Monoclinic Na8Ni5O10 from first principles

The starting structure is that of Na8Cu5O10 (Cm), with Cu replaced by Ni.

VASP relaxed the atoms and the lattice in PBE+U, with PBE PAW potentials (O, Na_pv, Ni_pv), a 520 eV cutoff, Gaussian smearing of 0.05 eV, U = 6.2 eV on Ni d and 4×4×4 k-points along the computed cell's own vectors. r2SCAN was run once at that geometry, with no U, from the same starting spins. The spins are collinear and spin–orbit coupling is left out, so no moment has an orbital part. An atom's moment is the part within a sphere round it, so the atoms' moments needn't add up to the cell's. In a test, such moments on V to Ni lay typically 0.2 to 0.4 μB from measured ordered moments. In a test, a search of spin orders like the one below ended with antiparallel spins for three in four known antiferromagnets, and with parallel ones for seven in eight ferromagnets.

Computing times, on virtual CPUs of a shared Intel Xeon server
Method | k-points | Work | Runs | Total CPU time
PBE+U (VASP) | 4×4×4 | 1 cell of 23 atoms, relaxed | 18 | 70 h
r2SCAN (VASP) | 4×4×4 | 1 cell of 23 atoms, fixed geometry | 1 | 2.2 h
A total includes any relaxation, mostly from another method's geometry, and further runs for band edges, spin states, other properties or references, whose cells and meshes can differ.

The PBE+U formation energy is against the pure elements, each relaxed by the same method but with no U on Ni. It includes the fitted corrections of Wang et al. (2021) that the Materials Project uses: −0.687 eV for each O and −2.541 eV for each Ni. In a test on known compounds, such values lay typically 0.05 eV per atom from measured enthalpies, and over 0.18 in one case of ten. It doesn't show whether the crystal is stable against other compounds.

The crystal is monoclinic, Cm (No. 8), with a = 8.350 Å, b = 13.871 Å, c = 5.685 Å, β = 111.8°. These and the sites are of the conventional cell, and the computed one has 23 atoms.

Element | Site | Position | Spin moment in PBE+U (μB) | Spin moment in r2SCAN (μB)
O | 4b | 0.1746, 0.2994, 0.5315 | 0.02 | 0.12
O | 2a | 0.6421, 0, 0.5309 | 0.00 | −0.01
O | 4b | 0.2574, 0.0992, 0.9719 | 0.02 | 0.09
O | 4b | 0.2837, 0.2919, 0.0076 | −0.06 | −0.02
O | 2a | 0.7819, 0, 0.0324 | 0.00 | 0.03
O | 4b | 0.1547, 0.1056, 0.4899 | −0.04 | −0.01
Na | 4b | 0.4075, 0.1266, 0.4036 | 0.00 | 0.00
Na | 4b | 0.3473, 0.3890, 0.3687 | 0.00 | 0.00
Na | 2a | 0.5218, 0, 0.0795 | 0.00 | 0.00
Na | 4b | 0.0798, 0.2207, 0.1480 | 0.00 | 0.00
Na | 2a | 0.0800, 0, 0.1357 | 0.00 | 0.00
Ni | 4b | 0.2198, 0.1994, 3/4 | 1.06 | 0.52
Ni | 4b | 0.2247, 0.4003, 0.7821 | 0.00 | 0.17
Ni | 2a | 0.1993, 0, 0.7204 | 0.00 | 0.18

Property | Method and value
Net spin moment of the 23-atom cell | PBE+U gives 2.00 μB, r2SCAN gives 2.00 μB
Formation energy | PBE+U gives −1.340 eV/atom
Volume | PBE+U gives 13.30 Å³ per atom

In PBE+U the state given has parallel spins, and a gap at the computed k-points. Its spins started with sizes of 1 μB on Ni. The crystal was first relaxed from a start with parallel spins, and one other pattern of signs was then tried at that geometry. The first state is the one given. The other had antiparallel spins that cancel, and lay 41 meV per atom of Ni above it. An order that wasn't tried may lie lower. The same was done from high starting moments on Ni, which ended 3 meV per atom higher, with up to 1.7 μB on Ni. The relaxation kept the symmetry of the atoms and their starting spins. Any distortions of under 0.02 Å were then averaged out. r2SCAN reached another spin state than PBE+U did.